Relaxed structures: TiNb3C2As2

Films of TiNb3C2As2 with (11-20) faces were cut to different thicknesses. Each has the bulk's composition, and bare surfaces. The in-plane lattice was held at the bulk's, and all atoms relaxed.

TiNb3C2As2 (P3m1), relaxed in PBEsol:
{"group": "P3m1", "cell": {"a": 3.267, "c": 11.886}, "sites": [["As", "1a", 0, 0, 0.6564], ["As", "1b", "1/3", "2/3", 0.1515], ["C", "1c", "2/3", "1/3", 0.4036], ["C", "1c", "2/3", "1/3", 0.9106], ["Nb", "1a", 0, 0, 0.3072], ["Nb", "1b", "1/3", "2/3", 0.4997], ["Nb", "1b", "1/3", "2/3", 0.8127], ["Ti", "1a", 0, 0, 0.0002]]}

The (11-20) surface of TiNb3C2As2 (P3m1), 4.9 Å film, relaxed in r2SCAN:
24
Lattice="11.8797 0 0 0 5.7286 0 0 0 16.267" pbc="T T F"
As 10.061 1.251 6.14
As 4.078 2.628 6.148
Nb 2.174 0.831 6.647
Ti 0.08 2.939 6.625
C 7.087 4.794 6.62
Nb 5.982 0.864 6.667
Nb 8.161 2.97 6.661
C 1.088 4.772 6.657
As 4.083 0.018 8.133
Nb 8.401 0.037 8.133
Ti 11.759 0.028 8.133
C 1.049 1.889 8.133
C 7.084 1.905 8.133
Nb 2.344 3.736 8.133
Nb 5.769 3.778 8.133
As 10.076 3.793 8.133
Nb 2.174 0.831 9.62
Nb 5.982 0.864 9.6
Ti 0.08 2.939 9.642
Nb 8.161 2.97 9.606
C 1.088 4.772 9.61
C 7.087 4.794 9.647
As 10.061 1.251 10.127
As 4.078 2.628 10.119

The (11-20) surface of TiNb3C2As2 (P3m1), 4.9 Å film, relaxed in PBEsol:
24
Lattice="11.8852 0 0 0 5.658 0 0 0 16.267" pbc="T T F"
As 10.074 1.214 6.232
As 4.076 2.623 6.221
Ti 0.09 2.899 6.634
C 7.088 4.733 6.624
Nb 2.173 0.82 6.657
Nb 5.987 0.858 6.678
Nb 8.161 2.93 6.674
C 1.08 4.714 6.658
As 4.081 0.041 8.133
Nb 8.401 0.029 8.133
Ti 11.757 0.032 8.133
C 1.061 1.865 8.133
C 7.086 1.881 8.133
Nb 2.341 3.699 8.133
Nb 5.77 3.734 8.133
As 10.091 3.719 8.133
Nb 2.173 0.82 9.61
Nb 5.987 0.858 9.589
Ti 0.09 2.899 9.633
Nb 8.161 2.93 9.593
C 1.08 4.714 9.609
C 7.088 4.733 9.642
As 10.074 1.214 10.035
As 4.076 2.623 10.046

The (11-20) surface of TiNb3C2As2 (P3m1), 6.5 Å film, relaxed in r2SCAN:
32
Lattice="11.8797 0 0 0 5.7286 0 0 0 17.9004" pbc="T T F"
As 10.06 1.238 6.117
As 4.061 2.6 6.117
C 7.079 4.785 6.547
Nb 2.194 0.844 6.668
Nb 6.002 0.877 6.661
Ti 0.032 2.933 6.652
Nb 8.163 2.959 6.656
C 1.091 4.783 6.667
As 4.092 0.002 8.109
Nb 8.3 0.014 8.116
Ti 11.817 0.015 8.125
Nb 2.29 3.777 8.124
Nb 5.882 3.812 8.118
As 10.075 3.828 8.101
C 1.059 1.901 8.151
C 7.088 1.914 8.187
C 1.059 4.765 9.749
C 7.088 4.778 9.714
Nb 2.29 0.913 9.776
Nb 5.882 0.948 9.783
As 10.075 0.963 9.799
As 4.092 2.866 9.792
Nb 8.3 2.878 9.785
Ti 11.817 2.879 9.776
Ti 0.032 0.068 11.249
Nb 8.163 0.095 11.245
C 1.091 1.918 11.233
Nb 2.194 3.708 11.233
Nb 6.002 3.742 11.239
C 7.079 1.921 11.354
As 10.06 4.103 11.783
As 4.061 5.465 11.784

The (11-20) surface of TiNb3C2As2 (P3m1), 6.5 Å film, relaxed in PBEsol:
32
Lattice="11.8852 0 0 0 5.658 0 0 0 17.9004" pbc="T T F"
As 10.07 1.19 6.236
As 4.069 2.603 6.223
C 7.084 4.726 6.574
Nb 2.195 0.834 6.695
Nb 5.995 0.873 6.686
Ti 0.036 2.905 6.674
Nb 8.174 2.917 6.678
C 1.082 4.724 6.67
As 4.092 0.004 8.116
Nb 8.303 0.014 8.131
Ti 11.822 0.02 8.13
Nb 2.286 3.727 8.129
Nb 5.884 3.76 8.126
As 10.085 3.774 8.111
C 1.061 1.876 8.161
C 7.089 1.887 8.187
C 1.061 4.705 9.74
C 7.089 4.716 9.714
Nb 2.286 0.898 9.771
Nb 5.884 0.931 9.774
As 10.085 0.945 9.79
As 4.092 2.833 9.784
Nb 8.303 2.843 9.769
Ti 11.822 2.849 9.771
Ti 0.036 0.076 11.227
Nb 8.174 0.088 11.222
C 1.082 1.895 11.23
Nb 2.195 3.663 11.205
Nb 5.995 3.702 11.215
C 7.084 1.897 11.326
As 10.07 4.019 11.665
As 4.069 5.432 11.678

The (11-20) surface of TiNb3C2As2 (P3m1), 8.2 Å film, relaxed in r2SCAN:
40
Lattice="11.8797 0 0 0 5.7286 0 0 0 19.5339" pbc="T T F"
As 10.061 1.227 6.115
As 4.067 2.632 6.104
C 7.084 4.79 6.543
Nb 5.977 0.865 6.631
Ti 0.024 2.932 6.648
Nb 8.171 2.966 6.626
Nb 2.196 0.866 6.673
C 1.085 4.789 6.68
Nb 8.281 0.011 8.127
Ti 11.799 0.021 8.112
C 1.065 1.897 8.142
C 7.082 1.905 8.125
Nb 2.301 3.778 8.08
Nb 5.894 3.805 8.136
As 10.061 3.822 8.095
As 4.1 5.725 8.091
Nb 2.234 0.924 9.767
Nb 5.946 0.986 9.767
As 10.085 0.988 9.767
As 4.086 2.84 9.767
Nb 8.228 2.837 9.767
Ti 0.034 2.864 9.767
C 1.077 4.749 9.767
C 7.09 4.776 9.767
Nb 8.281 0.011 11.407
Ti 11.799 0.021 11.422
C 1.065 1.897 11.392
C 7.082 1.905 11.409
Nb 5.894 3.805 11.398
As 10.061 3.822 11.439
As 4.1 5.725 11.443
Nb 2.301 3.778 11.454
Nb 2.196 0.866 12.861
Nb 5.977 0.865 12.903
Ti 0.024 2.932 12.886
Nb 8.171 2.966 12.908
C 1.085 4.789 12.854
C 7.084 4.79 12.991
As 10.061 1.227 13.419
As 4.067 2.632 13.43

The (11-20) surface of TiNb3C2As2 (P3m1), 8.2 Å film, relaxed in PBEsol:
40
Lattice="11.8852 0 0 0 5.658 0 0 0 19.5339" pbc="T T F"
As 10.07 1.181 6.238
As 4.073 2.626 6.212
C 7.084 4.728 6.58
Nb 2.195 0.851 6.703
Nb 5.978 0.864 6.666
Ti 0.032 2.903 6.675
Nb 8.18 2.922 6.659
C 1.081 4.727 6.695
As 4.098 0.005 8.112
Nb 8.29 0.009 8.144
Ti 11.808 0.021 8.137
C 7.086 1.884 8.144
Nb 2.292 3.735 8.121
As 10.074 3.764 8.114
C 1.066 1.875 8.157
Nb 5.891 3.76 8.152
Nb 2.226 0.914 9.767
Nb 5.955 0.966 9.767
As 10.094 0.973 9.767
Ti 0.029 2.827 9.767
As 4.086 2.803 9.767
Nb 8.229 2.812 9.767
C 1.067 4.694 9.767
C 7.093 4.716 9.767
As 4.098 0.005 11.422
Nb 8.29 0.009 11.39
Ti 11.808 0.021 11.397
C 1.066 1.875 11.377
C 7.086 1.884 11.389
Nb 2.292 3.735 11.413
Nb 5.891 3.76 11.382
As 10.074 3.764 11.42
Nb 2.195 0.851 12.831
C 1.081 4.727 12.839
Nb 5.978 0.864 12.868
Ti 0.032 2.903 12.859
Nb 8.18 2.922 12.875
C 7.084 4.728 12.954
As 10.07 1.181 13.296
As 4.073 2.626 13.322
